Crystal record: Mn4Ag3AuCu4Al4 (P-43m)

This crystal was modelled from MnAuCuAl (F-43m) by replacing 75% of the Au by Ag in an ordered pattern.

We optimised the atoms and lattice with plane-wave PBEsol in VASP, keeping the symmetry.

Computing times, on virtual CPUs of a shared Intel Xeon server
Method | k-points | One run
PBEsol (VASP) | 5×5×5 | not given
PBEsol+DMFT (w2dynamics) | 6×6×6 | 10 min on 8 CPUs
One run is the wall time to compute the 16-atom cell from scratch, at fixed geometry with those k-points, plus any analysis of its bands, orbitals and charges, which differs between methods. DMFT's k-points and times are for primitive cells, which can have fewer atoms, and one run covers its bands and all the iterations of its loop.

The formation energy's elemental references include antiferromagnetic fcc Mn. The orbital moments come from the runs for the magnetic anisotropy, which add spin-orbit coupling to each method's collinear density on a finer k-mesh than the one listed (in the first method, 7×7×7), with the spins along a cube axis. The element is Mn. Such a moment is a mean over its atoms, is positive along an atom's spin, and counts only what lies near the atom, in a way that differs between programs. In tests, PBEsol's were about right for Ni, but 25 to 40% below the measured ones for Fe and Co. Bulk Mn4Ag3AuCu4Al4 was computed with parallel spins. At its relaxed geometry under PBEsol, the lower of two antiparallel starts ends about 60 meV per magnetic atom higher, and no other order was tried.

{"space_group": "P-43m (No. 215)", "abc_angstrom": [6.086, 6.086, 6.086], "angles": [90, 90, 90], "sites": [["Al", "4e", 0.2502, 0.2502, 0.2502], ["Mn", "4e", 0.2498, 0.2498, 0.7502], ["Cu", "3c", 0, 0.5, 0.5], ["Cu", "1a", 0, 0, 0], ["Ag", "3d", 0, 0, 0.5], ["Au", "1b", 0.5, 0.5, 0.5]]}

Method | Formation energy (eV/atom) | Spin moment per atom (μB) | Volume per atom (Å³) | Orbital moment of the most magnetic element (μB)
PBEsol | −0.032 | 0.90 | 14.09 | 0.004

It has no band gap in PBEsol. Dynamical mean-field theory (PBEsol+DMFT in w2dynamics; U = 6 eV and J = 0.76 eV on Mn d) describes the paramagnet at 600 K. Such results depend on U and J. The paramagnet is a metal whose carriers scatter strongly off the large moments of Mn, so no mass enhancement is given. It has unscreened d moments of up to 3.5 μB.